Computed properties of KMgBN2 (I-4m2)

KMgBN2 was derived from LiMgBN2 (I-4m2) by replacing Li by K.

How was it computed?
The geometry is from r2SCAN (VASP, 520 eV cutoff) under symmetry constraints. Single-point runs followed with G0W0@r2SCAN (VASP). Values from PBEsol (Quantum ESPRESSO) follow a separate relaxation.

Computing times, on virtual CPUs of a shared Intel Xeon server
Method | k-points | One run
r2SCAN (VASP) | 7×7×7 | not given
PBEsol (Quantum ESPRESSO) | 7×7×7 | 2.1 min on 1 CPU
HSE06 (VASP) | 4×4×4 | not given
G0W0@r2SCAN (VASP) | 4×4×4 | not given
evGW@r2SCAN (VASP) | 4×4×4 | not given
One run is the wall time to compute the 5-atom cell from scratch, at fixed geometry with those k-points, plus any analysis of its bands, orbitals and charges, which differs between methods.

A machine-learned potential finds that this structure, once disturbed, distorts and gains at least 312 meV per atom. The G0W0@r2SCAN gap is rough, as its basis and k-mesh aren't fully converged.

Where are the atoms?
data_KMgBN2
_symmetry_space_group_name_H-M 'I-4m2'
_symmetry_Int_Tables_number 119
_cell_length_a 4.518
_cell_length_b 4.518
_cell_length_c 9.034
_cell_angle_alpha 90
_cell_angle_beta 90
_cell_angle_gamma 90
loop_
_atom_site_label
_atom_site_fract_x
_atom_site_fract_y
_atom_site_fract_z
K1 0 0 0
B1 0.5 0 0.25
N1 0.5 0 0.1014
Mg1 0 0 0.5

What does the calculation predict?
Band gap (eV): r2SCAN gives 1.45, G0W0@r2SCAN gives 2.83, PBEsol gives 1.23
Formation energy (eV/atom): r2SCAN gives −0.485, PBEsol gives −0.403
Volume per atom (Å³): r2SCAN gives 18.44, PBEsol gives 18.19
Harmonic-mean electron mass (m_e): r2SCAN gives 0.457, PBEsol gives 0.460

In r2SCAN the gap is indirect; the valence edge is mainly N p; the conduction edge is mainly N s and Mg s. evGW@r2SCAN tends to overestimate gaps. The self-consistent evGW@r2SCAN in the program VASP gives a band gap of 3.29 eV.

What is known of its stability?
At 0 K, PBEsol finds it unstable, with imaginary vibration at the zone centre (down to 179i cm⁻¹).